Relaxed structures: Pb3C2Ge

The amount of B in Pb3C2Ge was varied, by putting it in place of one C atom (site 2 of 2) in cells of 24 and 12 atoms. In each cell the atoms and the lattice relaxed.

Pb3C2Ge (P3m1), relaxed in LDA (VASP):
{"group": "P3m1", "cell": {"a": 3.911, "c": 10.125}, "sites": [["C", "1b", "1/3", "2/3", 0.9826], ["C", "1c", "2/3", "1/3", 0.6843], ["Ge", "1a", 0, 0, 0.3444], ["Pb", "1a", 0, 0, 0.6177], ["Pb", "1b", "1/3", "2/3", 0.2077], ["Pb", "1c", "2/3", "1/3", 0.9132]]}

B substituting for C (site 2 of 2) in Pb3C2Ge (P3m1), 12.5% B, relaxed in r2SCAN (VASP):
{"group": "P3m1", "cell": {"a": 7.883, "c": 10.185}, "sites": [["B", "1a", 0, 0, 0.6817], ["C", "1b", "1/3", "2/3", 0.9793], ["C", "3d", 0.0036, 0.5018, 0.6833], ["C", "3d", 0.3327, 0.1664, 0.987], ["Ge", "1c", "2/3", "1/3", 0.3446], ["Ge", "3d", 0.1706, 0.3411, 0.3435], ["Pb", "1a", 0, 0, 0.9125], ["Pb", "1b", "1/3", "2/3", 0.2014], ["Pb", "1c", "2/3", "1/3", 0.6173], ["Pb", "3d", 0.1668, 0.3337, 0.6177], ["Pb", "3d", 0.3319, 0.1659, 0.2107], ["Pb", "3d", 0.5009, 0.0018, 0.9122]]}

B substituting for C (site 2 of 2) in Pb3C2Ge (P3m1), 12.5% B, relaxed in PBEsol (GPAW):
{"group": "P3m1", "cell": {"a": 7.788, "c": 10.164}, "sites": [["B", "1a", 0, 0, 0.6819], ["C", "1b", "1/3", "2/3", 0.9769], ["C", "3d", 0.0031, 0.5015, 0.6841], ["C", "3d", 0.3325, 0.1663, 0.9863], ["Ge", "1c", "2/3", "1/3", 0.3459], ["Ge", "3d", 0.1719, 0.3438, 0.3456], ["Pb", "1a", 0, 0, 0.9119], ["Pb", "1b", "1/3", "2/3", 0.1976], ["Pb", "1c", "2/3", "1/3", 0.6181], ["Pb", "3d", 0.1671, 0.3341, 0.6192], ["Pb", "3d", 0.3306, 0.1653, 0.209], ["Pb", "3d", 0.5012, 0.0024, 0.9117]]}

B substituting for C (site 2 of 2) in Pb3C2Ge (P3m1), 12.5% B, relaxed in LDA (CP2K):
{"group": "P3m1", "cell": {"a": 7.663, "c": 9.825}, "sites": [["B", "1a", 0, 0, 0.6809], ["C", "1b", "1/3", "2/3", 0.9794], ["C", "3d", 0.0033, 0.5016, 0.6824], ["C", "3d", 0.3334, 0.1667, 0.987], ["Ge", "1c", "2/3", "1/3", 0.3436], ["Ge", "3d", 0.1703, 0.3406, 0.3425], ["Pb", "1a", 0, 0, 0.9125], ["Pb", "1b", "1/3", "2/3", 0.2044], ["Pb", "1c", "2/3", "1/3", 0.616], ["Pb", "3d", 0.1667, 0.3334, 0.6167], ["Pb", "3d", 0.332, 0.166, 0.2135], ["Pb", "3d", 0.5008, 0.0017, 0.9123]]}

B substituting for C (site 2 of 2) in Pb3C2Ge (P3m1), 25% B, relaxed in r2SCAN (VASP):
12
Lattice="3.9447 0 0 -1.9723 3.4162 0 0 0 20.4251" pbc="T T T"
Pb 0 0 2.109
Ge 1.972 1.139 3.524
Pb 1.972 1.139 6.338
B 0 2.277 6.907
Pb 0 2.277 9.305
C 0 0 10.11
Pb 0 0 12.352
Ge 1.972 1.139 13.737
Pb 1.972 1.139 16.502
C 0 2.277 17.209
Pb 0 2.277 19.532
C 0 0 20.244

B substituting for C (site 2 of 2) in Pb3C2Ge (P3m1), 25% B, relaxed in PBEsol (GPAW):
12
Lattice="3.8951 0 0 -1.9476 3.3733 0 0 0 20.4221" pbc="T T T"
Pb 0 0 2.084
Ge 1.948 1.124 3.554
Pb 1.948 1.124 6.358
B 0 2.249 6.916
Pb 0 2.249 9.293
C 0 0 10.09
Pb 0 0 12.318
Ge 1.948 1.124 13.751
Pb 1.948 1.124 16.513
C 0 2.249 17.215
Pb 0 2.249 19.523
C 0 0 20.233

B substituting for C (site 2 of 2) in Pb3C2Ge (P3m1), 25% B, relaxed in LDA (VASP):
12
Lattice="3.9009 0 0 -1.9505 3.3783 0 0 0 20.4304" pbc="T T T"
Pb 0 0 2.095
Ge 1.95 1.126 3.556
Pb 1.95 1.126 6.353
B 0 2.252 6.919
Pb 0 2.252 9.299
C 0 0 10.09
Pb 0 0 12.335
Ge 1.95 1.126 13.76
Pb 1.95 1.126 16.515
C 0 2.252 17.216
Pb 0 2.252 19.531
C 0 0 20.238
